Relaxed structures from a DFT study of N on O's site in HfO2 (Pca21)

They can include metastable forms and reference structures, such as a clean host or a free molecule. Learned potentials proposed many of the starting structures, and made any amorphous part.

A periodic cell (Hf32NO63, charge +5), relaxed in r2SCAN:
96
Lattice="10.4923 0 0 5.2462 -10.0601 0 5.2462 0 -10.1175" pbc="T T T"
Hf 15.938 -8.891 -10.107
O 11.87 -9.874 -8.893
O 17.161 -5.264 -8.864
O 9.257 -4.887 -8.852
O 14.523 -4.804 -8.853
O 14.596 -9.91 -8.815
O 11.899 -5.301 -8.804
O 11.946 -0.228 -8.813
O 19.785 -9.278 -8.689
N 9.65 -8.059 -8.61
O 13.794 -7.233 -8.36
O 5.979 -2.856 -8.367
O 16.463 -7.872 -8.279
O 8.644 -7.301 -8.284
O 11.23 -2.905 -8.331
O 8.558 -2.158 -8.304
O 13.908 -2.019 -8.308
Hf 15.535 -6.189 -7.579
Hf 7.673 -3.862 -7.62
Hf 12.997 -3.789 -7.584
Hf 10.313 -1.27 -7.565
Hf 13.131 -8.939 -7.513
Hf 10.393 -5.922 -7.415
Hf 17.894 -9.003 -7.348
Hf 5.183 -1.37 -7.318
O 9.044 -9.946 -6.391
O 6.488 -5.243 -6.333
O 11.737 -5.075 -6.273
O 14.33 -4.853 -6.32
O 9.108 -4.799 -6.332
O 6.481 -0.134 -6.313
O 14.311 -9.904 -6.226
O 11.574 -0.19 -6.245
O 12.284 -7.734 -6.033
O 9.741 -7.225 -5.928
O 7.064 -2.79 -5.896
O 14.982 -7.248 -5.813
O 12.405 -2.777 -5.829
O 9.75 -2.2 -5.773
O 7.093 -7.898 -5.656
O 4.521 -2.247 -5.699
Hf 10.688 -8.85 -5.058
Hf 8.062 -6.207 -5.04
Hf 13.292 -6.203 -5.037
Hf 5.443 -3.941 -5.015
Hf 10.689 -3.782 -4.973
Hf 8.025 -1.225 -5.002
Hf 13.275 -1.187 -4.987
Hf 15.826 -8.867 -4.897
O 9.33 -9.875 -3.831
O 6.665 -5.277 -3.788
O 11.936 -5.199 -3.785
O 9.292 -4.863 -3.815
O 14.545 -4.866 -3.79
O 6.674 -0.175 -3.787
O 11.927 -0.171 -3.799
O 14.512 -9.915 -3.69
O 11.288 -7.851 -3.33
O 13.884 -7.257 -3.295
O 8.652 -7.235 -3.321
O 6.004 -2.878 -3.271
O 8.611 -2.235 -3.256
O 11.259 -2.837 -3.241
O 3.366 -2.154 -3.228
O 5.948 -7.964 -3.073
Hf 7.82 -8.92 -2.591
Hf 12.963 -8.901 -2.493
Hf 5.104 -6.203 -2.512
Hf 10.358 -6.207 -2.545
Hf 7.718 -3.906 -2.531
Hf 12.995 -3.835 -2.532
Hf 5.126 -1.189 -2.534
Hf 10.324 -1.227 -2.504
O 9.145 -9.865 -1.262
O 6.49 -5.237 -1.25
O 11.747 -5.215 -1.292
O 3.875 -4.838 -1.287
O 9.131 -4.841 -1.285
O 1.339 -0.299 -1.336
O 6.501 -0.2 -1.249
O 14.387 -9.882 -1.137
O 7.236 -7.866 -0.771
O 12.444 -7.874 -0.702
O 4.54 -7.195 -0.668
O 9.834 -7.202 -0.741
O 1.953 -2.884 -0.695
O 7.163 -2.903 -0.724
O 4.562 -2.186 -0.713
O 9.776 -2.189 -0.728
Hf 5.624 -8.921 -0.339
Hf 13.224 -6.104 -0.124
Hf 8.104 -6.175 -0.014
Hf 5.417 -3.898 -0.009
Hf 10.68 -3.853 -0.029
Hf 7.987 -1.277 -0.032
Hf 2.863 -1.19 -0.008

A periodic cell (Hf64NO127, charge +5), relaxed in r2SCAN:
192
Lattice="0 10.0601 10.1175 0 10.0601 -10.1175 -10.4923 10.0601 0" pbc="T T T"
O -3.843 14.874 -8.863
O -6.476 15.306 -8.846
O -1.213 10.889 -8.698
N -0.864 12.107 -8.567
O -7.209 18.003 -8.273
O -1.886 12.843 -8.243
Hf -5.461 13.947 -7.573
Hf -8.042 16.258 -7.596
Hf -3.101 11.109 -7.356
Hf -0.092 8.674 -7.29
O -1.474 10.17 -6.386
O -4.03 14.892 -6.322
O -6.67 15.299 -6.317
O -9.27 19.995 -6.321
O -8.707 22.434 -6.003
O -0.774 12.901 -5.9
O -8.69 17.352 -5.864
O -5.978 12.933 -5.782
O -3.355 17.277 -5.792
O -5.981 17.92 -5.762
O -0.753 7.831 -5.655
O -3.4 12.233 -5.689
Hf -7.702 13.92 -5.059
Hf -2.515 8.865 -4.964
Hf -2.475 13.931 -5.007
Hf -10.315 16.182 -5.003
Hf -5.086 16.258 -5.037
Hf -7.687 18.911 -5
Hf -10.333 21.328 -5.039
Hf -5.176 11.287 -4.944
O -1.223 5.218 -3.776
O -6.471 10.223 -3.754
O -1.208 10.248 -3.828
O -9.098 14.872 -3.763
O -3.85 14.886 -3.787
O -6.482 15.281 -3.78
O -1.217 15.261 -3.795
O -3.832 19.934 -3.756
O -9.083 19.959 -3.804
O -6.451 20.294 -3.766
O -9.066 24.989 -3.756
O -3.85 9.895 -3.75
O -7.145 12.891 -3.288
O -1.9 12.897 -3.28
O -1.917 17.916 -3.256
O -9.75 22.34 -3.337
O -7.145 22.946 -3.284
O -1.93 7.91 -3.211
O -4.562 12.239 -3.183
O -9.777 17.262 -3.245
O -4.542 17.257 -3.244
O -7.171 17.941 -3.227
Hf -7.987 11.21 -2.589
Hf -0.165 3.869 -2.515
Hf -2.813 6.229 -2.544
Hf -5.418 8.882 -2.489
Hf -0.166 8.894 -2.518
Hf -2.798 11.245 -2.492
Hf -5.435 13.933 -2.498
Hf -0.16 13.921 -2.505
Hf -2.807 16.23 -2.536
Hf -8.056 16.27 -2.49
Hf -5.412 18.939 -2.502
Hf -8.032 21.28 -2.508
O -1.413 5.246 -1.283
O -1.409 10.246 -1.272
O -4.045 14.905 -1.259
O -6.663 15.294 -1.25
O -1.418 15.274 -1.266
O -9.28 19.934 -1.268
O -4.037 9.87 -1.234
O -6.659 10.27 -1.232
O -9.293 14.909 -1.221
O -4.026 19.936 -1.229
O -6.649 20.319 -1.247
O -9.281 24.963 -1.248
O -1.389 20.305 -1.146
O -8.565 12.269 -0.774
O -3.352 7.196 -0.711
O -5.982 7.896 -0.694
O -0.711 7.887 -0.712
O -3.333 12.238 -0.698
O -5.969 12.936 -0.699
O -0.715 12.912 -0.728
O -3.353 17.237 -0.738
O -8.588 17.257 -0.68
O -5.954 17.948 -0.701
O -0.742 17.942 -0.727
O -8.59 22.305 -0.741
O -3.311 22.313 -0.657
O -5.952 22.976 -0.711
O -8.568 27.321 -0.682
O -0.728 2.874 -0.642
Hf -10.165 11.199 -0.322
Hf -2.535 3.979 -0.123
Hf -5.099 6.208 -0.001
Hf -7.676 8.881 0.029
Hf -2.458 8.897 0.01
Hf -5.07 11.245 0.019
Hf -7.683 13.949 0.01
Hf -2.456 13.922 0.021
Hf -5.103 16.243 0.013
Hf -10.338 16.289 0.022
Hf -2.527 18.832 -0.02
Hf -7.705 18.965 0.001
Hf -10.327 21.297 0.019
Hf -5.085 21.298 0.025
Hf -7.714 23.967 0.021
Hf -10.321 26.316 -0.01
O -9.143 10.267 1.225
O -1.266 5.169 1.273
O -3.826 9.87 1.293
O -6.422 10.227 1.303
O -1.216 10.25 1.274
O -9.12 14.813 1.349
O -3.845 14.918 1.271
O -6.482 15.273 1.285
O -1.228 15.33 1.281
O -9.084 19.925 1.269
O -3.828 19.912 1.305
O -6.456 20.31 1.286
O -9.099 24.97 1.278
O -4.574 7.184 1.808
O -1.925 7.879 1.813
O -4.566 12.241 1.828
O -7.253 12.883 1.77
O -1.923 12.935 1.826
O -9.818 17.213 1.849
O -4.505 17.294 1.78
O -7.181 17.94 1.805
O -1.848 18.118 1.82
O -9.792 22.305 1.815
O -7.169 22.982 1.821
O -9.767 27.354 1.763
O -4.535 22.314 1.855
Hf -2.849 6.243 2.53
Hf -0.184 8.898 2.543
Hf -2.804 11.246 2.547
Hf -0.188 13.921 2.546
Hf -2.808 16.279 2.536
Hf -5.492 18.901 2.543
Hf -5.391 8.87 2.564
Hf -7.872 11.184 2.616
Hf -5.434 13.912 2.552
Hf -8.04 16.294 2.567
Hf -8.068 21.295 2.559
Hf -0.146 4.149 2.72
O -1.411 5.278 3.808
O -4.049 9.881 3.826
O -1.434 10.266 3.818
O -4.054 14.925 3.774
O -6.696 15.248 3.811
O -1.424 15.294 3.807
O -9.323 19.955 3.789
O -6.709 20.309 3.829
O -9.271 24.972 3.808
O -6.64 10.215 3.853
O -9.298 15.02 3.892
O -4.17 19.921 3.889
O -6.015 12.861 4.308
O -8.597 17.305 4.344
O -3.348 17.288 4.324
O -5.994 17.907 4.311
O -0.721 7.928 4.373
O -3.351 12.252 4.359
O -0.707 12.94 4.381
O -8.605 22.295 4.385
Hf -2.48 8.901 5.072
Hf -5.058 11.236 5.108
Hf -7.711 13.921 5.097
Hf -2.458 13.919 5.076
Hf -5.09 16.258 5.068
Hf -7.718 18.949 5.073
Hf -10.347 21.288 5.082
Hf -10.325 16.369 5.16
O -3.844 14.91 6.318
O -6.455 15.27 6.33
O -9.093 19.94 6.297
O -1.24 10.256 6.384
O -4.52 12.233 6.903
O -1.923 12.939 6.93
O -9.771 17.275 6.916
O -4.536 17.287 6.852
O -7.156 17.942 6.88
O -9.823 22.236 6.998
Hf -0.214 8.85 7.582
Hf -2.802 11.246 7.626
Hf -5.44 13.906 7.589
Hf -8.014 16.267 7.629
O -4.037 14.909 8.829
O -9.208 19.838 8.776
O -6.648 15.268 8.864

A periodic cell (Hf64NO127, charge +4, atomic moments summing to 0.8 μB), relaxed in r2SCAN:
192
Lattice="0 10.0601 10.1175 0 10.0601 -10.1175 -10.4923 10.0601 0" pbc="T T T"
O -1.162 10.297 -8.841
O -3.832 14.892 -8.835
O -6.46 15.309 -8.845
O -1.677 12.925 -8.325
O -7.193 18.021 -8.266
Hf -0.177 8.891 -7.553
Hf -2.759 11.261 -7.582
Hf -5.419 13.934 -7.58
Hf -8.041 16.277 -7.578
N -9.682 22.583 -6.757
O -1.392 10.258 -6.268
O -4.073 14.941 -6.289
O -1.449 15.209 -6.316
O -6.673 15.288 -6.317
O -9.205 19.944 -6.309
O -0.305 12.727 -6.008
O -8.622 22.392 -5.932
O -0.68 7.921 -5.751
O -3.211 12.296 -5.808
O -5.917 12.929 -5.77
O -8.576 17.257 -5.756
O -3.345 17.277 -5.769
O -5.944 17.95 -5.785
Hf -5.052 11.251 -5.05
Hf -7.693 13.916 -5.058
Hf -2.471 8.857 -5.034
Hf -2.586 14.006 -4.959
Hf -10.326 16.251 -5.049
Hf -5.105 16.289 -5.025
Hf -7.658 18.894 -5.034
Hf -10.344 21.014 -4.86
O -1.208 5.21 -3.8
O -3.811 9.898 -3.786
O -6.429 10.274 -3.787
O -9.077 14.891 -3.806
O -3.853 14.936 -3.751
O -6.457 15.272 -3.78
O -1.206 15.253 -3.81
O -9.063 19.875 -3.76
O -3.833 19.943 -3.793
O -6.458 20.314 -3.784
O -9.061 24.982 -3.767
O -1.214 10.15 -3.711
O -1.837 12.843 -3.39
O -4.494 12.287 -3.277
O -7.147 17.93 -3.253
O -1.91 17.939 -3.264
O -9.749 22.278 -3.325
O -7.153 22.984 -3.282
O -1.915 7.852 -3.237
O -7.166 12.918 -3.233
O -9.791 17.228 -3.213
O -4.54 17.279 -3.227
Hf -0.167 3.853 -2.541
Hf -2.798 6.194 -2.519
Hf -5.42 8.892 -2.519
Hf -8.033 11.235 -2.527
Hf -2.795 11.241 -2.502
Hf -5.44 13.918 -2.498
Hf -0.156 13.91 -2.524
Hf -8.032 16.246 -2.533
Hf -2.801 16.306 -2.479
Hf -5.414 18.959 -2.504
Hf -8.012 21.308 -2.489
Hf -0.175 8.802 -2.429
O -1.401 5.202 -1.275
O -4.049 9.887 -1.261
O -9.266 14.896 -1.277
O -6.667 15.283 -1.252
O -1.415 15.268 -1.28
O -9.286 19.949 -1.256
O -4.029 19.942 -1.251
O -9.291 24.976 -1.258
O -1.436 10.236 -1.238
O -6.676 10.251 -1.246
O -4.054 14.917 -1.25
O -6.652 20.317 -1.249
O -0.733 12.895 -0.775
O -0.696 2.858 -0.709
O -3.341 7.205 -0.709
O -5.975 7.888 -0.706
O -0.729 7.886 -0.673
O -8.639 12.215 -0.668
O -3.351 12.262 -0.743
O -5.992 12.909 -0.718
O -8.586 17.284 -0.724
O -3.336 17.267 -0.69
O -5.956 17.952 -0.708
O -0.72 17.952 -0.73
O -8.583 22.323 -0.744
O -3.309 22.303 -0.72
O -5.948 22.977 -0.719
O -8.573 27.327 -0.704
Hf -10.397 11.139 -0.173
Hf -2.455 3.866 -0.017
Hf -5.076 6.192 -0.01
Hf -7.691 8.87 0.002
Hf -2.478 8.897 0.031
Hf -5.056 11.253 -0.01
Hf -7.716 13.903 -0.022
Hf -2.458 13.935 0.006
Hf -10.293 16.285 -0.05
Hf -5.1 16.264 0.026
Hf -2.46 18.935 0.025
Hf -7.685 18.964 0.017
Hf -10.327 21.301 0.012
Hf -5.053 21.305 0.023
Hf -7.7 23.987 0.022
Hf -10.329 26.332 0.006
O -1.308 5.39 1.213
O -9.098 10.115 1.245
O -3.83 9.9 1.273
O -6.403 10.227 1.266
O -1.202 10.263 1.273
O -9.159 14.857 1.251
O -3.852 14.905 1.269
O -6.504 15.245 1.278
O -1.216 15.296 1.259
O -9.073 19.937 1.269
O -3.8 19.957 1.28
O -6.431 20.32 1.274
O -9.081 24.995 1.268
O -4.558 7.203 1.797
O -4.58 12.247 1.812
O -7.288 12.873 1.803
O -1.922 12.927 1.794
O -9.8 17.232 1.819
O -4.543 17.273 1.818
O -7.157 17.96 1.824
O -1.909 17.977 1.836
O -9.77 22.319 1.792
O -4.448 22.339 1.81
O -7.134 22.982 1.809
O -9.763 27.398 1.783
O -1.955 7.943 1.865
Hf -0.272 4.214 2.454
Hf -2.863 6.267 2.542
Hf -5.363 8.873 2.547
Hf -0.172 8.902 2.534
Hf -7.819 11.085 2.483
Hf -2.786 11.255 2.544
Hf -5.43 13.927 2.547
Hf -0.171 13.924 2.535
Hf -8.042 16.31 2.543
Hf -2.799 16.261 2.52
Hf -5.398 18.971 2.548
Hf -8.039 21.303 2.539
O -4.026 9.884 3.805
O -6.605 10.241 3.823
O -1.408 10.259 3.795
O -4.05 14.905 3.787
O -9.296 14.967 3.818
O -6.64 15.334 3.806
O -1.419 15.297 3.791
O -9.281 19.943 3.793
O -4.003 19.979 3.795
O -6.643 20.333 3.799
O -9.289 24.979 3.785
O -0.711 7.879 4.34
O -3.355 12.256 4.338
O -6.039 12.901 4.324
O -0.711 12.924 4.334
O -3.317 17.263 4.332
O -8.572 22.303 4.341
O -8.555 17.288 4.352
O -5.924 17.985 4.356
Hf -2.453 8.907 5.056
Hf -5.056 11.25 5.086
Hf -2.446 13.93 5.063
Hf -7.614 14.083 5.133
Hf -10.299 16.322 5.117
Hf -5.045 16.303 5.061
Hf -7.678 18.977 5.063
Hf -10.317 21.303 5.062
O -1.211 10.247 6.316
O -3.836 14.91 6.325
O -6.441 15.306 6.332
O -9.066 19.941 6.317
O -4.535 12.24 6.875
O -1.913 12.918 6.865
O -9.775 17.265 6.884
O -4.531 17.281 6.868
O -7.162 17.967 6.883
O -9.791 22.272 6.9
Hf -0.185 8.874 7.557
Hf -2.803 11.246 7.576
Hf -5.406 13.91 7.612
Hf -8.028 16.295 7.634
O -1.417 10.238 8.833
O -9.287 19.884 8.825
O -4.026 14.891 8.862
O -6.651 15.275 8.856

A periodic cell (Hf32NO63, charge +4, atomic moments summing to 0.8 μB), relaxed in r2SCAN:
96
Lattice="10.4923 0 0 5.2462 -10.0601 0 5.2462 0 -10.1175" pbc="T T T"
Hf 18.539 -6.18 -10.102
Hf 15.886 -3.877 -10.069
Hf 13.284 -1.2 -10.116
O 14.614 -9.881 -8.855
O 11.833 -5.253 -8.853
O 6.575 -0.108 -8.905
O 19.796 -9.833 -8.849
O 17.182 -5.205 -8.799
O 14.496 -5.058 -8.809
O 9.215 -4.702 -8.833
O 11.951 -0.169 -8.838
O 16.418 -7.838 -8.319
O 8.755 -7.215 -8.331
O 5.922 -2.87 -8.262
O 11.194 -2.888 -8.303
O 13.832 -2.207 -8.32
O 13.21 -7.346 -8.169
O 8.489 -1.963 -8.176
Hf 13.12 -9.388 -7.589
Hf 18.199 -8.859 -7.576
Hf 12.948 -3.867 -7.57
Hf 7.687 -3.763 -7.566
Hf 5.023 -1.188 -7.573
Hf 15.719 -6.132 -7.47
Hf 10.207 -5.973 -7.502
Hf 10.442 -1.218 -7.536
N 12.059 -7.345 -7.415
O 9.071 -9.855 -6.319
O 6.51 -5.156 -6.284
O 11.747 -5.168 -6.26
O 9.093 -4.792 -6.283
O 14.388 -4.776 -6.3
O 6.483 -0.182 -6.327
O 11.732 -0.14 -6.31
O 14.409 -9.938 -6.225
O 12.413 -7.786 -6.165
O 7.151 -7.809 -5.812
O 9.827 -7.201 -5.802
O 14.997 -7.202 -5.808
O 12.428 -2.822 -5.807
O 7.185 -2.838 -5.732
O 9.833 -2.186 -5.741
O 4.564 -2.117 -5.743
Hf 10.575 -8.93 -5.015
Hf 15.948 -8.859 -5.009
Hf 8.073 -6.195 -4.989
Hf 13.387 -6.046 -4.973
Hf 5.455 -3.783 -5.012
Hf 10.709 -3.826 -4.978
Hf 8.088 -1.229 -4.953
Hf 13.283 -1.173 -5.026
O 9.293 -9.863 -3.775
O 14.555 -9.868 -3.762
O 6.684 -5.209 -3.775
O 9.334 -4.857 -3.757
O 14.557 -4.82 -3.774
O 6.668 -0.155 -3.812
O 11.933 -0.158 -3.789
O 11.964 -5.185 -3.73
O 11.263 -7.834 -3.366
O 13.867 -7.217 -3.316
O 5.988 -7.876 -3.224
O 8.613 -7.213 -3.227
O 5.982 -2.839 -3.214
O 11.248 -2.839 -3.227
O 3.346 -2.163 -3.217
O 8.611 -2.191 -3.217
Hf 7.719 -8.881 -2.493
Hf 12.952 -8.871 -2.549
Hf 5.094 -6.213 -2.513
Hf 10.362 -6.205 -2.492
Hf 7.718 -3.864 -2.513
Hf 12.963 -3.825 -2.454
Hf 5.088 -1.172 -2.501
Hf 10.345 -1.194 -2.531
O 9.093 -9.873 -1.251
O 14.33 -9.889 -1.28
O 6.483 -5.233 -1.266
O 1.233 -0.227 -1.295
O 6.482 -0.184 -1.271
O 11.695 -5.211 -1.21
O 3.855 -4.864 -1.246
O 9.086 -4.826 -1.242
O 12.396 -7.845 -0.765
O 7.094 -7.91 -0.651
O 4.533 -7.227 -0.728
O 9.717 -7.228 -0.686
O 7.157 -2.873 -0.699
O 4.521 -2.177 -0.694
O 9.803 -2.171 -0.694
O 1.915 -2.879 -0.644
Hf 5.323 -9 -0.163
Hf 7.975 -6.168 -0.086
Hf 10.708 -8.875 -0.017
Hf 5.421 -3.858 -0.01
Hf 2.809 -1.193 -0.035

A periodic cell (Hf32NO63, charge +5), relaxed in HSE06:
96
Lattice="10.4923 0 0 5.2462 -10.0601 0 5.2462 0 -10.1175" pbc="T T T"
Hf 7.989 -1.191 -10.099
Hf 13.279 -1.183 -10.115
O 11.867 -9.959 -8.87
O 14.61 -9.912 -8.863
O 19.794 -9.819 -8.855
O 11.795 -5.287 -8.905
O 14.464 -4.874 -8.867
O 9.107 -4.618 -8.95
O 11.922 -0.193 -8.853
O 17.096 -5.207 -8.839
O 16.487 -7.847 -8.36
O 5.931 -2.77 -8.359
O 8.792 -7.183 -8.328
O 13.706 -7.249 -8.329
O 11.167 -2.955 -8.315
O 13.815 -2.141 -8.284
O 8.489 -2.024 -8.202
Hf 10.144 -5.799 -7.768
Hf 13.234 -9.058 -7.663
Hf 18.192 -8.874 -7.603
Hf 15.556 -6.194 -7.591
Hf 7.584 -3.762 -7.598
Hf 12.964 -3.849 -7.631
Hf 10.402 -1.233 -7.586
Hf 5.064 -1.113 -7.569
N 11.312 -7.252 -6.561
O 14.425 -9.889 -6.304
O 9.099 -9.818 -6.281
O 11.695 -5.259 -6.323
O 6.393 -5.176 -6.319
O 9.045 -4.899 -6.341
O 14.343 -4.78 -6.324
O 11.752 -0.177 -6.334
O 6.553 -0.129 -6.335
O 12.282 -7.789 -5.947
O 10.215 -7.358 -5.949
O 7.21 -7.828 -5.841
O 14.951 -7.242 -5.827
O 7.146 -2.867 -5.751
O 12.412 -2.912 -5.811
O 9.813 -2.202 -5.792
O 4.573 -2.07 -5.755
Hf 8.099 -1.215 -5.073
Hf 13.242 -1.223 -5.051
Hf 15.955 -8.885 -5.045
Hf 7.885 -6.122 -5.002
Hf 13.424 -6.054 -4.965
Hf 5.396 -3.781 -5.035
Hf 10.661 -3.846 -5.002
Hf 10.615 -9.226 -4.849
O 14.525 -9.873 -3.815
O 6.631 -5.202 -3.787
O 11.905 -5.24 -3.793
O 9.268 -4.899 -3.825
O 14.543 -4.851 -3.787
O 6.658 -0.294 -3.779
O 11.909 -0.179 -3.797
O 9.244 -10.003 -3.704
O 8.653 -7.304 -3.431
O 5.998 -7.874 -3.27
O 11.239 -7.942 -3.35
O 13.854 -7.227 -3.292
O 11.203 -2.878 -3.266
O 3.326 -2.244 -3.268
O 8.598 -2.204 -3.295
O 5.938 -2.909 -3.181
Hf 10.325 -6.248 -2.554
Hf 10.316 -1.205 -2.564
Hf 7.716 -8.895 -2.505
Hf 12.955 -8.903 -2.545
Hf 5.088 -6.232 -2.491
Hf 7.723 -3.852 -2.518
Hf 12.925 -3.862 -2.489
Hf 5.047 -1.274 -2.426
O 14.33 -9.891 -1.296
O 6.492 -5.233 -1.292
O 11.685 -5.245 -1.265
O 3.837 -4.88 -1.288
O 9.097 -4.871 -1.295
O 1.201 -0.24 -1.291
O 6.464 -0.199 -1.272
O 9.051 -9.901 -1.221
O 12.402 -7.884 -0.776
O 9.722 -7.262 -0.805
O 9.753 -2.182 -0.75
O 7.075 -7.899 -0.723
O 4.52 -7.199 -0.704
O 1.891 -2.878 -0.71
O 7.141 -2.855 -0.721
O 4.474 -2.183 -0.663
Hf 5.327 -8.975 -0.175
Hf 5.427 -3.857 -0.092
Hf 10.688 -8.897 -0.038
Hf 8.026 -6.23 -0.049
Hf 13.213 -6.186 -0.039
Hf 10.622 -3.871 -0.024

A periodic cell (Hf32NO63, charge +4, net moment 1 μB), relaxed in HSE06:
96
Lattice="10.4923 0 0 5.2462 -10.0601 0 5.2462 0 -10.1175" pbc="T T T"
Hf 15.931 -8.896 -10.108
Hf 13.294 -6.234 -10.116
Hf 10.67 -3.906 -10.096
Hf 15.853 -3.817 -10.104
Hf 8.125 -1.236 -10.094
N 9.895 -7.434 -8.995
O 19.796 -9.893 -8.853
O 14.605 -9.914 -8.823
O 11.881 -5.302 -8.797
O 17.084 -5.213 -8.83
O 14.501 -4.87 -8.843
O 9.188 -4.843 -8.844
O 11.909 -0.246 -8.833
O 6.676 -0.017 -8.826
O 8.692 -7.294 -8.416
O 16.537 -7.861 -8.33
O 13.791 -7.264 -8.338
O 11.176 -2.961 -8.27
O 5.955 -2.814 -8.322
O 13.828 -2.172 -8.314
O 8.576 -2.131 -8.243
Hf 15.548 -6.218 -7.558
Hf 7.656 -3.818 -7.591
Hf 12.99 -3.842 -7.565
Hf 13.143 -8.975 -7.498
Hf 18.126 -9.024 -7.522
Hf 5.075 -1.174 -7.541
Hf 10.37 -1.245 -7.55
Hf 10.355 -5.899 -7.395
O 9.105 -9.864 -6.305
O 14.395 -9.898 -6.281
O 6.469 -5.223 -6.329
O 14.331 -4.87 -6.311
O 9.096 -4.761 -6.301
O 6.506 -0.166 -6.325
O 11.728 -0.188 -6.302
O 11.742 -5.12 -6.229
O 12.325 -7.79 -5.981
O 9.764 -7.185 -5.894
O 7.155 -7.877 -5.799
O 14.997 -7.237 -5.773
O 7.162 -2.856 -5.785
O 12.428 -2.813 -5.774
O 4.548 -2.161 -5.781
O 9.814 -2.138 -5.709
Hf 10.671 -8.874 -5.074
Hf 8.042 -6.205 -5.057
Hf 5.428 -3.834 -5.071
Hf 15.934 -8.877 -5
Hf 13.278 -6.206 -5.019
Hf 10.7 -3.777 -4.954
Hf 8.036 -1.195 -5.027
Hf 13.314 -1.173 -5.01
O 9.309 -9.855 -3.774
O 14.51 -9.862 -3.797
O 6.658 -5.224 -3.802
O 9.286 -4.85 -3.789
O 14.543 -4.814 -3.814
O 6.651 -0.175 -3.8
O 11.919 -0.159 -3.783
O 11.94 -5.194 -3.744
O 11.27 -7.833 -3.351
O 8.594 -7.218 -3.289
O 5.966 -7.898 -3.172
O 13.895 -7.189 -3.205
O 5.978 -2.869 -3.247
O 11.251 -2.848 -3.194
O 3.36 -2.157 -3.226
O 8.595 -2.187 -3.236
Hf 12.949 -8.877 -2.551
Hf 5.152 -6.116 -2.649
Hf 10.317 -1.178 -2.581
Hf 7.767 -8.899 -2.515
Hf 10.318 -6.204 -2.545
Hf 7.712 -3.86 -2.506
Hf 12.989 -3.833 -2.499
Hf 5.113 -1.172 -2.524
O 14.4 -9.837 -1.294
O 11.648 -5.182 -1.264
O 3.852 -4.991 -1.287
O 9.075 -4.851 -1.254
O 1.328 -0.364 -1.3
O 6.513 -0.177 -1.257
O 9.129 -9.891 -1.232
O 6.448 -5.274 -1.249
O 12.429 -7.843 -0.758
O 9.757 -7.244 -0.76
O 7.065 -7.946 -0.66
O 7.168 -2.899 -0.683
O 4.554 -2.227 -0.718
O 9.803 -2.123 -0.728
O 1.981 -2.955 -0.624
O 4.517 -7.234 -0.174
Hf 5.51 -9.203 -0.129
Hf 13.064 -6.065 -0.063
Hf 8.043 -1.194 -0.003

A periodic cell (Hf32NO63, charge +3), relaxed in HSE06:
96
Lattice="10.4923 0 0 5.2462 -10.0601 0 5.2462 0 -10.1175" pbc="T T T"
Hf 15.935 -8.893 -10.112
Hf 13.289 -6.235 -10.114
Hf 10.669 -3.884 -10.101
Hf 15.873 -3.836 -10.105
Hf 8.089 -1.204 -10.092
N 10.085 -7.393 -9.031
O 19.774 -9.924 -8.857
O 11.903 -10.058 -8.824
O 14.594 -9.893 -8.823
O 11.904 -5.251 -8.807
O 17.118 -5.224 -8.823
O 14.522 -4.874 -8.837
O 9.193 -4.802 -8.844
O 11.907 -0.236 -8.838
O 8.781 -7.34 -8.413
O 16.54 -7.853 -8.333
O 13.764 -7.254 -8.32
O 11.176 -2.928 -8.278
O 5.955 -2.816 -8.325
O 13.826 -2.188 -8.312
O 8.555 -2.112 -8.24
Hf 18.154 -8.998 -7.551
Hf 15.555 -6.218 -7.557
Hf 12.981 -3.85 -7.56
Hf 7.658 -3.814 -7.583
Hf 5.074 -1.174 -7.55
Hf 10.36 -1.229 -7.554
Hf 13.12 -8.976 -7.502
Hf 10.327 -5.93 -7.461
O 9.107 -9.863 -6.31
O 14.388 -9.896 -6.282
O 6.456 -5.22 -6.32
O 14.327 -4.87 -6.304
O 9.074 -4.78 -6.308
O 6.497 -0.177 -6.323
O 11.733 -0.19 -6.31
O 11.733 -5.15 -6.25
O 12.34 -7.817 -5.943
O 9.783 -7.181 -5.862
O 7.165 -7.876 -5.806
O 15.003 -7.242 -5.775
O 7.156 -2.858 -5.771
O 12.425 -2.825 -5.766
O 4.545 -2.17 -5.785
O 9.808 -2.155 -5.724
Hf 10.664 -8.873 -5.067
Hf 8.051 -6.212 -5.053
Hf 5.422 -3.844 -5.058
Hf 15.94 -8.883 -5.009
Hf 13.281 -6.211 -5.023
Hf 10.696 -3.803 -4.977
Hf 8.039 -1.198 -5.026
Hf 13.311 -1.173 -5.018
O 9.303 -9.862 -3.774
O 14.519 -9.867 -3.794
O 6.654 -5.238 -3.79
O 11.934 -5.206 -3.75
O 9.285 -4.849 -3.788
O 14.544 -4.832 -3.8
O 6.652 -0.182 -3.799
O 11.919 -0.168 -3.784
O 11.252 -7.846 -3.325
O 8.591 -7.22 -3.272
O 5.956 -7.899 -3.181
O 13.88 -7.195 -3.192
O 5.968 -2.871 -3.24
O 11.237 -2.858 -3.207
O 3.353 -2.168 -3.232
O 8.59 -2.187 -3.238
Hf 5.141 -6.135 -2.603
Hf 10.326 -1.185 -2.565
Hf 7.741 -8.896 -2.497
Hf 12.939 -8.884 -2.547
Hf 10.319 -6.205 -2.532
Hf 7.709 -3.863 -2.51
Hf 12.977 -3.841 -2.497
Hf 5.1 -1.176 -2.518
O 14.366 -9.863 -1.294
O 3.846 -4.944 -1.277
O 9.08 -4.85 -1.253
O 1.301 -0.331 -1.286
O 6.496 -0.184 -1.257
O 9.12 -9.882 -1.232
O 6.456 -5.255 -1.248
O 11.677 -5.207 -1.248
O 12.433 -7.857 -0.751
O 7.092 -7.933 -0.671
O 9.769 -7.234 -0.742
O 7.161 -2.89 -0.698
O 4.541 -2.204 -0.707
O 9.796 -2.15 -0.729
O 1.965 -2.925 -0.644
O 4.56 -7.203 -0.304
Hf 5.419 -9.127 -0.111
Hf 13.136 -6.105 -0.032
Hf 8.039 -1.205 0.001
